Computed properties of Nb2BiS6 (C2/m)

This crystal was modelled from Nb2BiO6 (C2/m) by replacing O by S.

The geometry is from r2SCAN (our DFT code, 500 eV cutoff) under symmetry constraints. Values from PBEsol (our DFT code) and the machine-learned potential MACE-MPA-0 follow a separate relaxation.

Computing times, on virtual CPUs of a shared AMD EPYC server
Method | k-points | One run
r2SCAN (our DFT code) | 8×8×5 | 97 s on 1 CPU
r2SCAN (GPAW) | 8×8×5 | not given
PBEsol (our DFT code) | 8×8×5 | 66 s on 1 CPU
OFR2 (VASP) | 8×8×5 | not given
r2SCAN (our DFT code, second run) | 8×8×5 | 98 s on 2 CPUs
HSE06 (our DFT code) | 8×8×5 | 53 s on 8 CPUs
MACE-MPA-0 | n/a | under 1 s on 1 CPU
PBEsol+DMFT (w2dynamics) | 8×8×8 | not given
One run is the wall time to compute the 9-atom cell from scratch, at fixed geometry with those k-points, plus any analysis of its bands, orbitals and charges, which differs between methods. DMFT's k-points and times are for primitive cells, which can have fewer atoms, and one run covers its bands and all the iterations of its loop.

A machine-learned potential finds that this structure, once disturbed, distorts and gains at least 17 meV per atom. The formation energy's elemental references include the S8 molecule. The density of states is a broadened average over interpolated bands, and can be 20% or more from the value at the Fermi level itself.

Monoclinic, C2/m (No. 12), with a = 11.606 Å, b = 4.826 Å, c = 8.427 Å, β = 115.9°
S 4i (0.0136, 0, 0.681), 4i (0.3053, 0, 0.398), 4i (0.6561, 0, 0.113)
Nb 4i (0.1924, 0, 0.583)
Bi 2a (0, 0, 0)

Property | r2SCAN | PBEsol | MACE-MPA-0
Formation energy (eV/atom) | −0.796 | −0.696 | −0.641
Volume per atom (Å³) | 23.59 | 22.72 | 24.39
Bulk modulus (GPa) | n/a | 49 | n/a
Density of states at E_F (states/eV per atom) | 0.14 | 0.21 | n/a
Shear modulus (GPa) | n/a | 28 | n/a
Debye temperature from elasticity (K) | n/a | 284 | n/a
Highest phonon at Γ (cm⁻¹) | n/a | 390 | 328

It has no band gap in r2SCAN, and the states at the Fermi level are mainly Nb d and S p. It has none in HSE06 either. Dynamical mean-field theory (PBEsol+DMFT in w2dynamics; U = 3.1 eV and J = 0.48 eV on Nb d; a static U of 3 eV on S p) describes the paramagnet at 600 K. Such results depend on U and J, and some true Mott insulators stay metals. The paramagnet is a Fermi liquid. It has a mass enhancement of 1.1 and no large unscreened d moment.

At 0 K, PBEsol finds it unstable, with imaginary vibration at the zone centre (down to 26i cm⁻¹).